Relaxed structures: CaCuO2

Hydrostatic pressure was applied to CaCuO2. The atoms and the lattice relaxed at each pressure.

CaCuO2 (P21/m), unstable to distortion according to a learned potential, relaxed in r2SCAN:
{"group": "P2_1/m", "cell": {"a": 3.499, "b": 4.407, "c": 6.687, "beta": 105.13}, "sites": [["Ca", "2e", 0.1117, 0.75, 0.3568], ["Cu", "2e", 0.4174, 0.25, 0.1342], ["O", "2e", 0.2539, 0.25, 0.3785], ["O", "2e", 0.4645, 0.75, 0.1191]]}

CaCuO2 (P21/m), unstable to distortion according to a learned potential, relaxed in PBEsol:
{"group": "P2_1/m", "cell": {"a": 3.496, "b": 4.388, "c": 6.633, "beta": 105.1}, "sites": [["Ca", "2e", 0.1115, 0.75, 0.3556], ["Cu", "2e", 0.4174, 0.25, 0.1361], ["O", "2e", 0.2539, 0.25, 0.3811], ["O", "2e", 0.4648, 0.75, 0.1182]]}

CaCuO2 (P21/m), unstable to distortion according to a learned potential, relaxed in r2SCAN+D3(BJ):
{"group": "P2_1/m", "cell": {"a": 3.465, "b": 4.389, "c": 6.619, "beta": 104.43}, "sites": [["Ca", "2e", 0.2485, 0.25, 0.3565], ["Cu", "2e", 0.2803, 0.25, 0.8661], ["O", "2e", 0.1283, 0.75, 0.3782], ["O", "2e", 0.3392, 0.75, 0.8831]]}

CaCuO2 (P21/m), unstable to distortion according to a learned potential, relaxed in HSE06:
{"group": "P2_1/m", "cell": {"a": 3.519, "b": 4.411, "c": 6.709, "beta": 104.58}, "sites": [["Ca", "2e", 0.1184, 0.75, 0.3579], ["Cu", "2e", 0.4216, 0.25, 0.1343], ["O", "2e", 0.257, 0.25, 0.3778], ["O", "2e", 0.4717, 0.75, 0.1214]]}

CaCuO2 (P21/m), at 2 GPa, relaxed in r2SCAN:
{"group": "P2_1/m", "cell": {"a": 3.46, "b": 4.388, "c": 6.61, "beta": 104.33}, "sites": [["Ca", "2e", 0.249, 0.25, 0.3566], ["Cu", "2e", 0.2802, 0.25, 0.8664], ["O", "2e", 0.1284, 0.75, 0.378], ["O", "2e", 0.3383, 0.75, 0.8831]]}

CaCuO2 (P21/m), at 2 GPa, relaxed in PBEsol:
{"group": "P2_1/m", "cell": {"a": 3.456, "b": 4.369, "c": 6.558, "beta": 104.51}, "sites": [["Ca", "2e", 0.2481, 0.25, 0.3553], ["Cu", "2e", 0.2781, 0.25, 0.8643], ["O", "2e", 0.1317, 0.75, 0.3807], ["O", "2e", 0.3391, 0.75, 0.8843]]}

CaCuO2 (P21/m), at 2 GPa, relaxed in r2SCAN+D3(BJ):
{"group": "P2_1/m", "cell": {"a": 3.427, "b": 4.371, "c": 6.542, "beta": 103.58}, "sites": [["Ca", "2e", 0.2523, 0.25, 0.3564], ["Cu", "2e", 0.2771, 0.25, 0.8668], ["O", "2e", 0.132, 0.75, 0.3777], ["O", "2e", 0.332, 0.75, 0.8855]]}

CaCuO2 (P21/m), at 2 GPa, relaxed in HSE06:
{"group": "P2_1/m", "cell": {"a": 3.478, "b": 4.392, "c": 6.664, "beta": 104.89}, "sites": [["Ca", "2e", 0.2439, 0.25, 0.3577], ["Cu", "2e", 0.2847, 0.25, 0.866], ["O", "2e", 0.1248, 0.75, 0.3775], ["O", "2e", 0.3436, 0.75, 0.8806]]}

CaCuO2 (P21/m), at 4 GPa, relaxed in r2SCAN:
{"group": "P2_1/m", "cell": {"a": 3.424, "b": 4.371, "c": 6.536, "beta": 103.51}, "sites": [["Ca", "2e", 0.2526, 0.25, 0.3564], ["Cu", "2e", 0.277, 0.25, 0.867], ["O", "2e", 0.1322, 0.75, 0.3775], ["O", "2e", 0.3312, 0.75, 0.8855]]}

CaCuO2 (P21/m), at 4 GPa, relaxed in PBEsol:
{"group": "P2_1/m", "cell": {"a": 3.42, "b": 4.353, "c": 6.48, "beta": 103.65}, "sites": [["Ca", "2e", 0.2515, 0.25, 0.3549], ["Cu", "2e", 0.2748, 0.25, 0.8648], ["O", "2e", 0.1358, 0.75, 0.3802], ["O", "2e", 0.3319, 0.75, 0.8869]]}

CaCuO2 (P21/m), at 4 GPa, relaxed in r2SCAN+D3(BJ):
{"group": "P2_1/m", "cell": {"a": 3.393, "b": 4.355, "c": 6.473, "beta": 102.79}, "sites": [["Ca", "2e", 0.2557, 0.25, 0.3562], ["Cu", "2e", 0.2739, 0.25, 0.8676], ["O", "2e", 0.1356, 0.75, 0.3771], ["O", "2e", 0.3252, 0.75, 0.8879]]}

CaCuO2 (P21/m), at 4 GPa, relaxed in HSE06:
{"group": "P2_1/m", "cell": {"a": 3.441, "b": 4.373, "c": 6.591, "beta": 104.09}, "sites": [["Ca", "2e", 0.2479, 0.25, 0.3575], ["Cu", "2e", 0.2819, 0.25, 0.8665], ["O", "2e", 0.1283, 0.75, 0.377], ["O", "2e", 0.3371, 0.75, 0.8826]]}

CaCuO2 (P21/m), at 6 GPa, relaxed in r2SCAN:
{"group": "P2_1/m", "cell": {"a": 3.391, "b": 4.356, "c": 6.47, "beta": 102.74}, "sites": [["Ca", "2e", 0.2559, 0.25, 0.3562], ["Cu", "2e", 0.2739, 0.25, 0.8678], ["O", "2e", 0.1356, 0.75, 0.377], ["O", "2e", 0.3247, 0.75, 0.8878]]}

CaCuO2 (P21/m), at 6 GPa, relaxed in PBEsol:
{"group": "P2_1/m", "cell": {"a": 3.387, "b": 4.338, "c": 6.41, "beta": 102.85}, "sites": [["Ca", "2e", 0.2546, 0.25, 0.3547], ["Cu", "2e", 0.2716, 0.25, 0.8655], ["O", "2e", 0.1397, 0.75, 0.3798], ["O", "2e", 0.3253, 0.75, 0.8894]]}

CaCuO2 (P21/m), at 6 GPa, relaxed in r2SCAN+D3(BJ):
{"group": "P2_1/m", "cell": {"a": 3.362, "b": 4.34, "c": 6.411, "beta": 102.06}, "sites": [["Ca", "2e", 0.2588, 0.25, 0.3559], ["Cu", "2e", 0.2709, 0.25, 0.8684], ["O", "2e", 0.1389, 0.75, 0.3767], ["O", "2e", 0.3188, 0.75, 0.8902]]}

CaCuO2 (P21/m), at 6 GPa, relaxed in HSE06:
{"group": "P2_1/m", "cell": {"a": 3.407, "b": 4.356, "c": 6.523, "beta": 103.34}, "sites": [["Ca", "2e", 0.2515, 0.25, 0.3574], ["Cu", "2e", 0.2789, 0.25, 0.8673], ["O", "2e", 0.1316, 0.75, 0.3765], ["O", "2e", 0.3306, 0.75, 0.8845]]}
